Computed properties of Mg5Rh4Pd (P4/mmm)

The starting structure is a calculated one from the Alexandria database (agm003648754).

How was it computed?
Structure relaxed by r2SCAN in the program VASP. Also run on that structure: the hybrid HSE06 (VASP). Relaxed separately: PBEsol (VASP).

Computing times, on virtual CPUs of a shared Intel Xeon server
Method | k-points | One run
r2SCAN (VASP) | 10×10×2 | 3.8 min on 1 CPU
PBEsol (VASP) | 10×10×2 | 1.8 min on 1 CPU
r2SCAN+rVV10 (VASP) | 10×10×2 | 5.7 min on 1 CPU
MS1 (VASP) | 10×10×2 | 4 min on 1 CPU
HSE06 (VASP) | 10×10×2 | 13 min on 16 CPUs
One run is the wall time to compute the 10-atom cell from scratch, at fixed geometry with those k-points, plus any analysis of its bands, orbitals and charges, which differs between methods. HSE06 (VASP) takes its exact exchange from every second k-point along each axis.

HSE06 tends to make a metal's bands too wide and its moments too large, so a GGA is often nearer to measurement. The density of states is a broadened average over interpolated bands, and can be 20% or more from the value at the Fermi level itself.

Where are the atoms?
The crystal is tetragonal (P4/mmm). Its primitive cell in JSON:
{"lattice_angstrom": [[3.0989, 0.0, 0.0], [0.0, 3.0989, 0.0], [0.0, 0.0, 15.5059]], "species": ["Mg", "Mg", "Mg", "Mg", "Mg", "Rh", "Rh", "Rh", "Rh", "Pd"], "fractional": [[0.0, 0.0, 0.0], [0.0, 0.0, 0.198], [0.0, 0.0, 0.802], [0.0, 0.0, 0.3947], [0.0, 0.0, 0.6053], [0.5, 0.5, 0.0988], [0.5, 0.5, 0.9012], [0.5, 0.5, 0.2976], [0.5, 0.5, 0.7024], [0.5, 0.5, 0.5]]}

What is known of its stability?
At 0 K, PBEsol finds no imaginary vibration at the zone centre.

What does the calculation predict?
Property | r2SCAN | HSE06 | PBEsol
Formation energy (eV/atom) | −0.547 | n/a | −0.461
Volume per atom (Å³) | 14.89 | n/a | 14.81
Bulk modulus (GPa) | n/a | n/a | 124
Density of states at E_F (states/eV per atom) | 0.42 | 0.29 | 0.52
Shear modulus (GPa) | n/a | n/a | 61

It has no band gap in r2SCAN, and the states at the Fermi level are mainly Rh d. It has none in HSE06 either.